Re2Mo2S3Se4Te (P3m1)

Re2Mo2S3Se4Te was derived from Mo4S3Se4Te (P3m1; itself made from MoS2 by substitution) by making a 2 + 2 superlattice of Mo and Pt (0001) planes (on the ordered crystal's own axes), then replacing Pt by Re.

r2SCAN+D3(BJ): meta-GGA DFT (our DFT code), gave the structure
PBE+D3(BJ): plane-wave DFT (our DFT code), relaxed for itself

Computing times, on virtual CPUs of a shared Intel Xeon (Granite Rapids) server
Method | k-points | One run
r2SCAN+D3(BJ) (our DFT code) | 11×11×1 | 2.6 min on 1 CPU
r2SCAN+D3(BJ) (VASP) | 11×11×1 | not given
PBE+D3(BJ) (our DFT code) | 11×11×1 | 1.8 min on 1 CPU
r2SCAN+rVV10 (our DFT code) | 11×11×1 | 71 s on 1 CPU
One run is the wall time to compute the 12-atom cell from scratch, at fixed geometry with those k-points, plus any analysis of its bands, orbitals and charges, which differs between methods.

A machine-learned potential finds that this structure, once disturbed, distorts and gains at least 15 meV per atom. The density of states is a broadened average over interpolated bands, and can be 20% or more from the value at the Fermi level itself. The formation energy's elemental references include the S8 molecule.

The crystal is trigonal, P3m1 (No. 156), with a = 3.270 Å, c = 25.656 Å. Its sites are S 1a (0, 0, 0.5630), 1c (2/3, 1/3, 0.9316), 1a (0, 0, 0.1897); Se 1a (0, 0, 0.6873), 1c (2/3, 1/3, 0.8105), 1c (2/3, 1/3, 0.3117), 1c (2/3, 1/3, 0.4416); Re 1a (0, 0, 0.8755), 1c (2/3, 1/3, 0.1347); Mo 1c (2/3, 1/3, 0.6218), 1a (0, 0, 0.3766); Te 1a (0, 0, 0.0560).

Property | Method and value
Formation energy (eV/atom) | r2SCAN+D3(BJ) gives −0.502, PBE+D3(BJ) gives −0.466
Volume per atom (Å³) | r2SCAN+D3(BJ) gives 19.80, PBE+D3(BJ) gives 19.01
Density of states within 0.4 eV of E_F (states/eV per atom) | r2SCAN+D3(BJ) gives 0.41, PBE+D3(BJ) gives 0.40

It has no band gap in r2SCAN+D3(BJ), and the states at the Fermi level are mainly Re d.